Crystal record: CaCdPF (P4/nmm)

CaCdPF was modelled from BaCdPF (P4/nmm) by replacing Ba by Ca.

We optimised the atoms and lattice with plane-wave r2SCAN in our DFT code, keeping the symmetry. We then ran the hybrid B3LYP (VASP) and revPBE+SOC (GPAW) on the result. For comparison we relaxed it with PBE (our DFT code).

Computing times, on virtual CPUs of a shared Intel Xeon (Granite Rapids) server
Method | k-points | One run
r2SCAN (our DFT code) | 6×6×3 | not given
r2SCAN (GPAW) | 6×6×3 | 12 min on 8 CPUs
PBE (our DFT code) | 6×6×3 | not given
revPBE+SOC (GPAW) | 6×6×3 | 1.7 min on 2 CPUs
GLLB-SC (GPAW) | 6×6×3 | 3.6 min on 2 CPUs
B3LYP (VASP) | 3×3×2 | not given
One run is the wall time to compute the 8-atom cell from scratch, at fixed geometry with those k-points, plus any analysis of its bands, orbitals and charges, which differs between methods.

The formation energy's elemental references include orthorhombic P.

Tetragonal, P4/nmm (No. 129, origin choice 1), with a = 4.105 Å, c = 8.754 Å
F 2a (0, 0, 0)
P 2c (0, 1/2, 0.303)
Cd 2b (0, 0, 1/2)
Ca 2c (1/2, 0, 0.136)

Ca has 4 F at 2.37 Å.

At 0 K, PBE finds no imaginary vibration at the zone centre.

Property | Method and value
Band gap (eV) | r2SCAN gives 1.64, B3LYP gives 2.46, PBE gives 1.14, revPBE+SOC gives 1.26
Formation energy (eV/atom) | r2SCAN gives −1.940, PBE gives −1.739
Volume per atom (Å³) | r2SCAN gives 18.44, PBE gives 18.88
Bulk modulus (GPa) | PBE gives 56
Harmonic-mean electron mass (m_e) | r2SCAN gives 0.261, PBE gives 0.214, revPBE+SOC gives 0.234
Shear modulus (GPa) | PBE gives 22
Debye temperature from elasticity (K) | PBE gives 280
Highest TO phonon at Γ (cm⁻¹) | PBE gives 311

In r2SCAN the gap is direct; the valence edge is mainly P p; the conduction edge is mainly P s and P p.